Relaxed structures: CaYPd4In2

In CaYPd4In2, every In atom was replaced by Mg, Zn or Ga. Each began in the structure of CaYPd4In2, and the atoms and the lattice relaxed within its symmetry.

CaYPd4In2 (P-6m2), relaxed in TM (VASP):
{"group": "P-6m2", "cell": {"a": 4.576, "c": 8.864}, "sites": [["Ca", "1a", 0, 0, 0], ["In", "2i", "2/3", "1/3", 0.2506], ["Pd", "2g", 0, 0, 0.3368], ["Pd", "2h", "1/3", "2/3", 0.172], ["Y", "1d", "1/3", "2/3", 0.5]]}

CaYPd4Mg2 (P-6m2), relaxed in PBEsol (our DFT code):
{"group": "P-6m2", "cell": {"a": 4.488, "c": 8.869}, "sites": [["Ca", "1a", 0, 0, 0], ["Mg", "2i", "2/3", "1/3", 0.2484], ["Pd", "2g", 0, 0, 0.3388], ["Pd", "2h", "1/3", "2/3", 0.1717], ["Y", "1d", "1/3", "2/3", 0.5]]}

CaYPd4Zn2 (P-6m2), relaxed in PBEsol (our DFT code):
{"group": "P-6m2", "cell": {"a": 4.341, "c": 8.957}, "sites": [["Ca", "1a", 0, 0, 0], ["Pd", "2g", 0, 0, 0.3333], ["Pd", "2h", "1/3", "2/3", 0.18], ["Y", "1d", "1/3", "2/3", 0.5], ["Zn", "2i", "2/3", "1/3", 0.252]]}

CaYPd4Zn2 (P-6m2), relaxed in TM (VASP):
{"group": "P-6m2", "cell": {"a": 4.355, "c": 8.984}, "sites": [["Ca", "1a", 0, 0, 0], ["Pd", "2g", 0, 0, 0.3319], ["Pd", "2h", "1/3", "2/3", 0.178], ["Y", "1d", "1/3", "2/3", 0.5], ["Zn", "2i", "2/3", "1/3", 0.2433]]}

CaYPd4Ga2 (P-6m2), relaxed in TM (VASP):
{"group": "P-6m2", "cell": {"a": 4.349, "c": 9.093}, "sites": [["Ca", "1a", 0, 0, 0], ["Ga", "2i", "2/3", "1/3", 0.2521], ["Pd", "2g", 0, 0, 0.3304], ["Pd", "2h", "1/3", "2/3", 0.1808], ["Y", "1d", "1/3", "2/3", 0.5]]}
